Relaxed structures: Ba2HgGa2O6

In Ba2HgGa2O6, every Ba atom was replaced by Ca, Sr or Pb. Each began in the structure of Ba2HgGa2O6, and the atoms and the lattice relaxed within its symmetry.

Ba2HgGa2O6 (R-3m), unstable to distortion according to a learned potential, relaxed in PBEsol (VASP):
{"group": "R-3m", "cell": {"a": 5.96, "c": 18.201}, "sites": [["Ba", "6c", 0, 0, 0.2088], ["Ga", "6c", 0, 0, 0.421], ["Hg", "3a", 0, 0, 0], ["O", "18h", 0.0107, 0.5053, 0.7588]]}

Sr2HgGa2O6 (R-3m), held on the lattice of Ba2HgGa2O6, relaxed in PBEsol (VASP):
{"group": "R-3m", "cell": {"a": 5.96, "c": 18.201}, "sites": [["Ga", "6c", 0, 0, 0.4219], ["Hg", "3a", 0, 0, 0], ["O", "18h", 0.0114, 0.5057, 0.7609], ["Sr", "6c", 0, 0, 0.195]]}
